Relaxed structures: ZrNi4Cu

One point defect at a time was put into ZrNi4Cu: Ni vacancy; Ni-on-Cu antisite; Zr-on-Cu antisite. The perfect cell has 24 atoms. Its lattice was held, and the atoms relaxed.

ZrNi4Cu (F-43m), relaxed in r2SCAN+rVV10:
{"group": "F-43m", "cell": {"a": 6.642}, "sites": [["Cu", "4d", 0.25, 0.25, 0.75], ["Ni", "16e", 0.124, 0.124, 0.376], ["Zr", "4a", 0, 0, 0]]}

A neutral Ni vacancy in ZrNi4Cu (F-43m), 24-atom cell, relaxed in r2SCAN:
{"group": "R3m", "cell": {"a": 9.424, "c": 11.542}, "sites": [["Cu", "3a", 0, 0, 0.2504], ["Cu", "9b", 0.168, 0.3359, 0.5828], ["Ni", "9b", 0.0833, 0.1665, 0.7889], ["Ni", "9b", 0.1633, 0.0816, 0.4628], ["Ni", "9b", 0.1675, 0.335, 0.9572], ["Ni", "18c", 0.083, 0.4151, 0.7916], ["Zr", "3a", 0, 0, 0.9997], ["Zr", "9b", 0.1677, 0.3354, 0.3336]]}

A neutral Ni vacancy in ZrNi4Cu (F-43m), 24-atom cell, relaxed in PBEsol:
{"group": "R3m", "cell": {"a": 9.386, "c": 11.496}, "sites": [["Cu", "3a", 0, 0, 0.2503], ["Cu", "9b", 0.1679, 0.3359, 0.5828], ["Ni", "9b", 0.0832, 0.1664, 0.7881], ["Ni", "9b", 0.1635, 0.0818, 0.4637], ["Ni", "9b", 0.1675, 0.335, 0.9573], ["Ni", "18c", 0.0831, 0.4152, 0.7915], ["Zr", "3a", 0, 0, 0.9994], ["Zr", "9b", 0.1674, 0.3348, 0.3337]]}

A neutral Ni vacancy in ZrNi4Cu (F-43m), 24-atom cell, relaxed in r2SCAN+rVV10:
{"group": "R3m", "cell": {"a": 9.393, "c": 11.504}, "sites": [["Cu", "3a", 0, 0, 0.2503], ["Cu", "9b", 0.1679, 0.3359, 0.5828], ["Ni", "9b", 0.0832, 0.1665, 0.7887], ["Ni", "9b", 0.1632, 0.0816, 0.4632], ["Ni", "9b", 0.1675, 0.3351, 0.9572], ["Ni", "18c", 0.0831, 0.4151, 0.7916], ["Zr", "3a", 0, 0, 0.9997], ["Zr", "9b", 0.1678, 0.3355, 0.3336]]}

A neutral Ni-on-Cu antisite in ZrNi4Cu (F-43m), 24-atom cell, relaxed in r2SCAN:
{"group": "P-43m", "cell": {"a": 6.664}, "sites": [["Cu", "3d", 0, 0, 0.5], ["Ni", "1b", 0.5, 0.5, 0.5], ["Ni", "4e", 0.1258, 0.1258, 0.1258], ["Ni", "12i", 0.1262, 0.3739, 0.3739], ["Zr", "4e", 0.2528, 0.2528, 0.7472]]}

A neutral Ni-on-Cu antisite in ZrNi4Cu (F-43m), 24-atom cell, relaxed in PBEsol:
{"group": "P-43m", "cell": {"a": 6.637}, "sites": [["Cu", "3d", 0, 0, 0.5], ["Ni", "1b", 0.5, 0.5, 0.5], ["Ni", "4e", 0.1257, 0.1257, 0.1257], ["Ni", "12i", 0.1261, 0.3741, 0.3741], ["Zr", "4e", 0.2526, 0.2526, 0.7474]]}

A neutral Ni-on-Cu antisite in ZrNi4Cu (F-43m), 24-atom cell, relaxed in r2SCAN+rVV10:
{"group": "P-43m", "cell": {"a": 6.642}, "sites": [["Cu", "3d", 0, 0, 0.5], ["Ni", "1b", 0.5, 0.5, 0.5], ["Ni", "4e", 0.1258, 0.1258, 0.1258], ["Ni", "12i", 0.1262, 0.3739, 0.3739], ["Zr", "4e", 0.2527, 0.2527, 0.7473]]}

A neutral Zr-on-Cu antisite in ZrNi4Cu (F-43m), 24-atom cell, relaxed in r2SCAN:
{"group": "P-43m", "cell": {"a": 6.664}, "sites": [["Cu", "3d", 0, 0, 0.5], ["Ni", "4e", 0.1272, 0.1272, 0.1272], ["Ni", "12i", 0.1264, 0.375, 0.375], ["Zr", "1b", 0.5, 0.5, 0.5], ["Zr", "4e", 0.2381, 0.2381, 0.7619]]}

A neutral Zr-on-Cu antisite in ZrNi4Cu (F-43m), 24-atom cell, relaxed in PBEsol:
{"group": "P-43m", "cell": {"a": 6.637}, "sites": [["Cu", "3d", 0, 0, 0.5], ["Ni", "4e", 0.127, 0.127, 0.127], ["Ni", "12i", 0.1263, 0.375, 0.375], ["Zr", "1b", 0.5, 0.5, 0.5], ["Zr", "4e", 0.2385, 0.2385, 0.7615]]}

A neutral Zr-on-Cu antisite in ZrNi4Cu (F-43m), 24-atom cell, relaxed in r2SCAN+rVV10:
{"group": "P-43m", "cell": {"a": 6.642}, "sites": [["Cu", "3d", 0, 0, 0.5], ["Ni", "4e", 0.1272, 0.1272, 0.1272], ["Ni", "12i", 0.1263, 0.3749, 0.3749], ["Zr", "1b", 0.5, 0.5, 0.5], ["Zr", "4e", 0.2383, 0.2383, 0.7617]]}
